Crystal record: MgCdZn2O4 (P1)

MgCdZn2O4 was modelled from MgCdZn2O4 (Pm; itself made from ZnO by substitution) by rearranging the Mg and Zn atoms into a pattern of space group P1.

How was it computed?
The geometry is from PBEsol (VASP, 520 eV cutoff). Single-point runs followed with TPSS (VASP). Values from the machine-learned potential SevenNet-0 follow a separate relaxation.

Computing times, on virtual CPUs of a shared server
Method | k-points | One run
PBEsol (VASP) | 5×5×5 | 3.7 min on 8 CPUs
TPSS (VASP) | 5×5×5 | 10 min on 16 CPUs
SevenNet-0 | n/a | under 1 s on 1 CPU
One run is the wall time to compute the 16-atom cell from scratch, at fixed geometry with those k-points, plus any analysis of its bands, orbitals and charges, which differs between methods.

Where are the atoms?
The crystal is triclinic (P1). Its primitive cell in POSCAR format:
MgCdZn2O4
1.0
0.118 3.2936 -5.6986
-0.1176 3.3186 5.7131
5.7154 -3.3061 -0.1778
O Mg Zn Cd
8 2 4 2
Direct
0.0911 0.2555 0.8479
0.5919 0.7562 0.8461
0.4352 0.2554 0.1892
0.9318 0.754 0.1887
0.9819 0.6943 0.6743
0.4804 0.1939 0.6743
0.9804 0.3148 0.2987
0.4834 0.8167 0.2978
0.7566 0.9325 0.1858
0.8194 0.5053 0.3219
0.2551 0.4361 0.1931
0.7563 0.5751 0.8295
0.2556 0.0747 0.8325
0.3113 0.0017 0.3153
0.1812 0.5041 0.6857
0.6783 0.004 0.6839

What does the calculation predict?
Property | PBEsol | SevenNet-0 | TPSS
Band gap (eV) | 0.74 | n/a | 0.88
Formation energy (eV/atom) | −1.629 | −1.614 | n/a
Volume per atom (Å³) | 13.47 | 14.06 | n/a
Bulk modulus (GPa) | n/a | 106 | n/a

In PBEsol the gap is direct in this ordered cell; the valence edge is mainly O p.

What is known of its stability?
At 0 K, SevenNet-0 finds no imaginary vibration at the zone centre.